Relaxed structures: C4H6N2O4

In C4H6N2O4 at 1 GPa, every O atom was replaced by S, Se or Te. Each began in the structure of C4H6N2O4, and the atoms and the lattice relaxed at 1 GPa within its symmetry.

C4H6N2O4 (P-1), at 1 GPa, relaxed in HSE06+D3 (VASP):
{"group": "P-1", "cell": {"a": 5.402, "b": 6.962, "c": 8.06, "alpha": 69.05, "beta": 86.86, "gamma": 73.84}, "sites": [["C", "2i", 0.1173, 0.2145, 0.4372], ["C", "2i", 0.1663, 0.2415, 0.9138], ["C", "2i", 0.409, 0.4019, 0.2945], ["C", "2i", 0.4944, 0.6059, 0.2494], ["H", "2i", 0.0488, 0.7581, 0.4839], ["H", "2i", 0.0681, 0.1921, 0.3175], ["H", "2i", 0.1612, 0.9522, 0.9089], ["H", "2i", 0.2297, 0.524, 0.8949], ["H", "2i", 0.2692, 0.076, 0.5153], ["H", "2i", 0.4079, 0.0573, 0.7962], ["N", "2i", 0.2491, 0.0724, 0.8675], ["N", "2i", 0.3015, 0.3959, 0.8554], ["O", "2i", 0.0238, 0.7265, 0.9953], ["O", "2i", 0.2044, 0.4044, 0.3889], ["O", "2i", 0.3875, 0.7466, 0.3071], ["O", "2i", 0.4736, 0.743, 0.7535]]}

C4H6N2S4 (P-1), at 1 GPa, relaxed in HSE06+D3 (VASP):
{"group": "P-1", "cell": {"a": 5.95, "b": 8.143, "c": 9.19, "alpha": 66.15, "beta": 89.78, "gamma": 78.34}, "sites": [["C", "2i", 0.1704, 0.1843, 0.4426], ["C", "2i", 0.2256, 0.2178, 0.9132], ["C", "2i", 0.4159, 0.4387, 0.2889], ["C", "2i", 0.4753, 0.625, 0.2411], ["H", "2i", 0.0187, 0.1632, 0.5086], ["H", "2i", 0.1547, 0.1615, 0.3344], ["H", "2i", 0.1745, 0.9814, 0.9106], ["H", "2i", 0.2906, 0.4638, 0.8817], ["H", "2i", 0.3246, 0.0924, 0.5178], ["H", "2i", 0.4041, 0.0687, 0.8031], ["N", "2i", 0.2709, 0.0793, 0.8708], ["N", "2i", 0.3505, 0.3538, 0.8541], ["S", "2i", 0.0239, 0.2451, 0.0328], ["S", "2i", 0.18, 0.4171, 0.3932], ["S", "2i", 0.3354, 0.7731, 0.3063], ["S", "2i", 0.4254, 0.7213, 0.754]]}

C4H6N2S4 (P-1), at 1 GPa, relaxed in rVV10 (our DFT code):
{"group": "P-1", "cell": {"a": 5.703, "b": 8.108, "c": 9.216, "alpha": 111.96, "beta": 92.24, "gamma": 101.34}, "sites": [["C", "2i", 0.1687, 0.8284, 0.4457], ["C", "2i", 0.2304, 0.7794, 0.9126], ["C", "2i", 0.4073, 0.5656, 0.2868], ["C", "2i", 0.465, 0.3797, 0.2407], ["H", "2i", 0.0106, 0.8495, 0.508], ["H", "2i", 0.1575, 0.8602, 0.3403], ["H", "2i", 0.17, 0.016, 0.9049], ["H", "2i", 0.3, 0.5339, 0.888], ["H", "2i", 0.3341, 0.9113, 0.5246], ["H", "2i", 0.4064, 0.93, 0.798], ["N", "2i", 0.2699, 0.9177, 0.8656], ["N", "2i", 0.3604, 0.6439, 0.8573], ["S", "2i", 0.0257, 0.7518, 0.0349], ["S", "2i", 0.1623, 0.5888, 0.391], ["S", "2i", 0.3277, 0.23, 0.3124], ["S", "2i", 0.4244, 0.2704, 0.7555]]}

C4H6N2S4 (P-1), at 1 GPa, relaxed in r2SCAN+D3(BJ) (our DFT code):
{"group": "P-1", "cell": {"a": 5.71, "b": 8.072, "c": 9.074, "alpha": 110.97, "beta": 92.54, "gamma": 99.99}, "sites": [["C", "2i", 0.1781, 0.8298, 0.4473], ["C", "2i", 0.2328, 0.7807, 0.9126], ["C", "2i", 0.4119, 0.5672, 0.2896], ["C", "2i", 0.4659, 0.3796, 0.2415], ["H", "2i", 0.0256, 0.8553, 0.5134], ["H", "2i", 0.1666, 0.8662, 0.3431], ["H", "2i", 0.1765, 0.0186, 0.9072], ["H", "2i", 0.2967, 0.5328, 0.8831], ["H", "2i", 0.3445, 0.9033, 0.5233], ["H", "2i", 0.4118, 0.9317, 0.8009], ["N", "2i", 0.2748, 0.9197, 0.8671], ["N", "2i", 0.3601, 0.6438, 0.8557], ["S", "2i", 0.0296, 0.7528, 0.0341], ["S", "2i", 0.165, 0.592, 0.3886], ["S", "2i", 0.3228, 0.2298, 0.3087], ["S", "2i", 0.4137, 0.2707, 0.7473]]}

C4H6N2S4 (P-1), at 1 GPa, relaxed in r2SCAN+D3(BJ)-ATM (our DFT code):
{"group": "P-1", "cell": {"a": 5.747, "b": 8.066, "c": 9.084, "alpha": 110.74, "beta": 92.51, "gamma": 99.93}, "sites": [["C", "2i", 0.1787, 0.8266, 0.4472], ["C", "2i", 0.2318, 0.7808, 0.9134], ["C", "2i", 0.4142, 0.566, 0.2897], ["C", "2i", 0.4681, 0.3783, 0.2406], ["H", "2i", 0.0265, 0.8508, 0.5131], ["H", "2i", 0.1666, 0.8639, 0.3435], ["H", "2i", 0.1761, 0.0193, 0.9086], ["H", "2i", 0.2949, 0.5321, 0.8825], ["H", "2i", 0.3434, 0.9006, 0.5231], ["H", "2i", 0.4103, 0.9329, 0.8026], ["N", "2i", 0.2739, 0.9206, 0.8685], ["N", "2i", 0.3583, 0.6438, 0.8559], ["S", "2i", 0.0297, 0.7522, 0.0345], ["S", "2i", 0.1681, 0.5891, 0.3881], ["S", "2i", 0.3245, 0.2267, 0.3057], ["S", "2i", 0.4124, 0.2707, 0.7456]]}

C4H6N2Se4 (P-1), at 1 GPa, relaxed in HSE06+D3 (VASP):
{"group": "P-1", "cell": {"a": 6.456, "b": 7.768, "c": 9.546, "alpha": 92.11, "beta": 108.97, "gamma": 112.12}, "sites": [["C", "2i", 0.1525, 0.3276, 0.5927], ["C", "2i", 0.2286, 0.7739, 0.2784], ["C", "2i", 0.3506, 0.1158, 0.916], ["C", "2i", 0.3951, 0.8983, 0.2288], ["H", "2i", 0.0343, 0.908, 0.8974], ["H", "2i", 0.1118, 0.4159, 0.5116], ["H", "2i", 0.1719, 0.8572, 0.7806], ["H", "2i", 0.241, 0.4072, 0.7073], ["H", "2i", 0.2635, 0.2658, 0.5651], ["H", "2i", 0.3403, 0.6822, 0.076], ["N", "2i", 0.1698, 0.9503, 0.8572], ["N", "2i", 0.4612, 0.8183, 0.1245], ["Se", "2i", 0.1072, 0.5161, 0.2228], ["Se", "2i", 0.1376, 0.8831, 0.4186], ["Se", "2i", 0.3291, 0.273, 0.0647], ["Se", "2i", 0.4705, 0.8394, 0.7055]]}

C4H6N2Se4 (P-1), at 1 GPa, relaxed in rVV10 (our DFT code):
{"group": "P-1", "cell": {"a": 6.224, "b": 7.8, "c": 9.672, "alpha": 73.53, "beta": 72.8, "gamma": 69.14}, "sites": [["C", "2i", 0.0625, 0.7656, 0.7227], ["C", "2i", 0.1556, 0.1106, 0.2309], ["C", "2i", 0.4148, 0.3376, 0.411], ["C", "2i", 0.438, 0.8779, 0.9152], ["H", "2i", 0.1348, 0.0938, 0.9012], ["H", "2i", 0.2551, 0.3281, 0.0801], ["H", "2i", 0.269, 0.278, 0.4365], ["H", "2i", 0.3888, 0.4171, 0.4946], ["H", "2i", 0.3954, 0.1413, 0.7853], ["H", "2i", 0.4342, 0.423, 0.2992], ["N", "2i", 0.3138, 0.0487, 0.8609], ["N", "2i", 0.328, 0.1905, 0.1281], ["Se", "2i", 0.1313, 0.506, 0.7786], ["Se", "2i", 0.2237, 0.8463, 0.3017], ["Se", "2i", 0.2658, 0.7156, 0.0595], ["Se", "2i", 0.2978, 0.8795, 0.583]]}

C4H6N2Se4 (P-1), at 1 GPa, relaxed in r2SCAN+D3(BJ) (our DFT code):
{"group": "P-1", "cell": {"a": 6.229, "b": 7.767, "c": 9.486, "alpha": 73.35, "beta": 73.21, "gamma": 68.84}, "sites": [["C", "2i", 0.0537, 0.7701, 0.7217], ["C", "2i", 0.1626, 0.1051, 0.2313], ["C", "2i", 0.4317, 0.3326, 0.4059], ["C", "2i", 0.4351, 0.8848, 0.9141], ["H", "2i", 0.1344, 0.1011, 0.902], ["H", "2i", 0.261, 0.3237, 0.0835], ["H", "2i", 0.2873, 0.2738, 0.4314], ["H", "2i", 0.3911, 0.1491, 0.7847], ["H", "2i", 0.4045, 0.414, 0.489], ["H", "2i", 0.4508, 0.4168, 0.2924], ["N", "2i", 0.3112, 0.0568, 0.8609], ["N", "2i", 0.3336, 0.1852, 0.1303], ["Se", "2i", 0.1195, 0.5125, 0.7742], ["Se", "2i", 0.2299, 0.8428, 0.3017], ["Se", "2i", 0.2696, 0.7238, 0.0582], ["Se", "2i", 0.2854, 0.8821, 0.5843]]}

C4H6N2Se4 (P-1), at 1 GPa, relaxed in r2SCAN+D3(BJ)-ATM (our DFT code):
{"group": "P-1", "cell": {"a": 6.316, "b": 7.818, "c": 9.486, "alpha": 73.04, "beta": 72.15, "gamma": 68.42}, "sites": [["C", "2i", 0.0522, 0.7709, 0.7227], ["C", "2i", 0.1645, 0.1042, 0.2314], ["C", "2i", 0.4338, 0.8865, 0.914], ["C", "2i", 0.435, 0.3327, 0.4053], ["H", "2i", 0.1356, 0.1025, 0.904], ["H", "2i", 0.2655, 0.3224, 0.0858], ["H", "2i", 0.2915, 0.2749, 0.4323], ["H", "2i", 0.3917, 0.1512, 0.787], ["H", "2i", 0.4074, 0.4141, 0.4882], ["H", "2i", 0.455, 0.4163, 0.291], ["N", "2i", 0.3117, 0.0589, 0.8629], ["N", "2i", 0.3365, 0.1839, 0.1315], ["Se", "2i", 0.1169, 0.5146, 0.7761], ["Se", "2i", 0.2303, 0.8435, 0.3016], ["Se", "2i", 0.2685, 0.7256, 0.0582], ["Se", "2i", 0.2849, 0.882, 0.5861]]}

C4H6N2Te4 (P-1), at 1 GPa, relaxed in HSE06+D3 (VASP):
{"group": "P-1", "cell": {"a": 6.637, "b": 8.607, "c": 9.236, "alpha": 84.15, "beta": 71.72, "gamma": 80.12}, "sites": [["C", "2i", 0.1108, 0.7647, 0.5534], ["C", "2i", 0.2668, 0.7968, 0.1237], ["C", "2i", 0.3848, 0.4905, 0.7102], ["C", "2i", 0.4572, 0.3429, 0.7552], ["H", "2i", 0.0018, 0.7835, 0.4839], ["H", "2i", 0.0514, 0.8432, 0.6473], ["H", "2i", 0.1772, 0.03, 0.1005], ["H", "2i", 0.2717, 0.7835, 0.4853], ["H", "2i", 0.3559, 0.5672, 0.1484], ["H", "2i", 0.3598, 0.9731, 0.2065], ["N", "2i", 0.2604, 0.9441, 0.1519], ["N", "2i", 0.3821, 0.6745, 0.1721], ["Te", "2i", 0.0872, 0.7431, 0.9846], ["Te", "2i", 0.1143, 0.5226, 0.6341], ["Te", "2i", 0.3067, 0.1513, 0.7357], ["Te", "2i", 0.4946, 0.6954, 0.7451]]}

C4H6N2Te4 (P-1), at 1 GPa, relaxed in rVV10 (our DFT code):
{"group": "P-1", "cell": {"a": 6.718, "b": 8.535, "c": 9.218, "alpha": 83.76, "beta": 72.02, "gamma": 80.84}, "sites": [["C", "2i", 0.1137, 0.7785, 0.5472], ["C", "2i", 0.2622, 0.797, 0.1264], ["C", "2i", 0.3943, 0.4951, 0.7027], ["C", "2i", 0.4638, 0.3454, 0.75], ["H", "2i", 0.0128, 0.7946, 0.4717], ["H", "2i", 0.0482, 0.858, 0.6407], ["H", "2i", 0.1745, 0.0346, 0.1047], ["H", "2i", 0.2758, 0.798, 0.4847], ["H", "2i", 0.3518, 0.5634, 0.149], ["H", "2i", 0.3567, 0.9758, 0.2112], ["N", "2i", 0.2543, 0.9461, 0.1582], ["N", "2i", 0.3769, 0.6723, 0.1754], ["Te", "2i", 0.0874, 0.7404, 0.9802], ["Te", "2i", 0.1122, 0.53, 0.6365], ["Te", "2i", 0.3051, 0.1477, 0.7394], ["Te", "2i", 0.488, 0.2952, 0.2648]]}

C4H6N2Te4 (P-1), at 1 GPa, relaxed in r2SCAN+D3(BJ) (our DFT code):
{"group": "P-1", "cell": {"a": 6.631, "b": 8.559, "c": 9.145, "alpha": 84.06, "beta": 71.8, "gamma": 81.21}, "sites": [["C", "2i", 0.1142, 0.7673, 0.5535], ["C", "2i", 0.2628, 0.7989, 0.1267], ["C", "2i", 0.3897, 0.49, 0.7077], ["C", "2i", 0.4609, 0.3412, 0.7524], ["H", "2i", 0.0054, 0.7864, 0.4834], ["H", "2i", 0.0562, 0.844, 0.6493], ["H", "2i", 0.1747, 0.033, 0.1067], ["H", "2i", 0.2753, 0.7875, 0.4852], ["H", "2i", 0.3525, 0.5683, 0.1481], ["H", "2i", 0.3559, 0.9748, 0.2143], ["N", "2i", 0.2548, 0.9461, 0.1596], ["N", "2i", 0.3779, 0.676, 0.1746], ["Te", "2i", 0.0857, 0.7443, 0.983], ["Te", "2i", 0.1146, 0.5221, 0.635], ["Te", "2i", 0.305, 0.1467, 0.7375], ["Te", "2i", 0.4945, 0.3044, 0.2563]]}

C4H6N2Te4 (P-1), at 1 GPa, relaxed in r2SCAN+D3(BJ)-ATM (our DFT code):
{"group": "P-1", "cell": {"a": 6.636, "b": 8.589, "c": 9.184, "alpha": 84.06, "beta": 71.78, "gamma": 80.99}, "sites": [["C", "2i", 0.1136, 0.7662, 0.5541], ["C", "2i", 0.2629, 0.7984, 0.1261], ["C", "2i", 0.3895, 0.4894, 0.708], ["C", "2i", 0.461, 0.3411, 0.7527], ["H", "2i", 0.0048, 0.7855, 0.4844], ["H", "2i", 0.0552, 0.8425, 0.6498], ["H", "2i", 0.1742, 0.0319, 0.1055], ["H", "2i", 0.2746, 0.7863, 0.4863], ["H", "2i", 0.3528, 0.5686, 0.1484], ["H", "2i", 0.3557, 0.9743, 0.2126], ["N", "2i", 0.2547, 0.9455, 0.1582], ["N", "2i", 0.3781, 0.676, 0.1743], ["Te", "2i", 0.0856, 0.7439, 0.9834], ["Te", "2i", 0.115, 0.5216, 0.6348], ["Te", "2i", 0.3063, 0.1473, 0.7373], ["Te", "2i", 0.4957, 0.3056, 0.2559]]}
